Relaxed structures: Ca2GaSn

One point defect at a time was put into Ca2GaSn: Ga vacancy; Ga-on-Sn antisite. The perfect cell has 28 atoms. Its lattice was held, and the atoms relaxed.

Ca2GaSn (Amm2), relaxed in PBEsol (VASP):
{"group": "Amm2", "cell": {"a": 4.312, "b": 4.533, "c": 11.271}, "sites": [["Ca", "2a", 0, 0, 0.138], ["Ca", "2b", 0.5, 0, 0.8586], ["Ga", "2b", 0.5, 0, 0.5774], ["Sn", "2a", 0, 0, 0.426]]}

A neutral Ga vacancy in Ca2GaSn (Amm2), 28-atom cell, relaxed in PBEsol (VASP):
27
Lattice="4.3121 -6.799 -5.6357 4.3121 -6.799 5.6357 -4.3121 -9.0653 0" pbc="T T T"
Sn 0.005 -13.617 -4.768
Sn 4.347 -9.053 -4.772
Ca 2.142 -11.32 -4.028
Ca 0.01 -9.061 -1.595
Ca 4.391 -18.185 -1.527
Ca 4.383 -13.562 -1.532
Ca -0.079 -13.543 -1.527
Ca 4.241 -9.101 -1.532
Ca 0 -4.533 -1.536
Ga -2.148 -11.311 -0.867
Ga 2.151 -11.344 -0.848
Ga 6.474 -11.319 -0.848
Ga 2.126 -6.803 -0.842
Sn 0.024 -15.865 0.729
Sn 4.288 -15.864 0.729
Sn -0.005 -11.312 0.867
Sn 4.312 -11.332 0.852
Sn -0.035 -6.811 0.864
Ca -2.156 -9.065 1.505
Ca 2.16 -18.066 1.569
Ca 2.152 -13.663 1.569
Ca 6.457 -13.618 1.598
Ca 2.167 -9.045 1.598
Ca 2.17 -4.545 1.608
Ca 4.302 -6.803 4.041
Ga 2.148 -13.619 4.769
Ga 2.186 -9.062 4.794

A neutral Ga-on-Sn antisite in Ca2GaSn (Amm2), 28-atom cell, relaxed in PBEsol (VASP):
28
Lattice="4.3121 -6.799 -5.6357 4.3121 -6.799 5.6357 -4.3121 -9.0653 0" pbc="T T T"
Sn -0.014 -13.594 -4.809
Sn 4.326 -9.069 -4.809
Ca 2.152 -15.859 -4.029
Ca 2.156 -11.332 -4.044
Ca 2.16 -6.805 -4.029
Ca 4.293 -18.109 -1.558
Ca -0.006 -13.602 -1.561
Ca 4.293 -13.618 -1.55
Ca 4.318 -9.062 -1.561
Ca 0.019 -9.045 -1.55
Ca 0.019 -4.554 -1.558
Ga -2.152 -11.314 -0.876
Ga 2.156 -11.332 -0.869
Ga 6.464 -11.349 -0.876
Ga 2.075 -15.862 -0.787
Ga 2.237 -6.801 -0.787
Ga 4.312 -6.799 0.75
Sn 4.316 -15.864 0.829
Sn 0.005 -11.319 0.831
Sn 4.307 -11.344 0.831
Sn -0.003 -6.799 0.829
Ca 2.113 -18.085 1.586
Ca 2.111 -13.644 1.587
Ca 2.201 -9.019 1.587
Ca 2.199 -4.578 1.586
Ca 4.312 -6.799 4.028
Ga 2.144 -13.594 4.767
Ga 2.168 -9.069 4.767
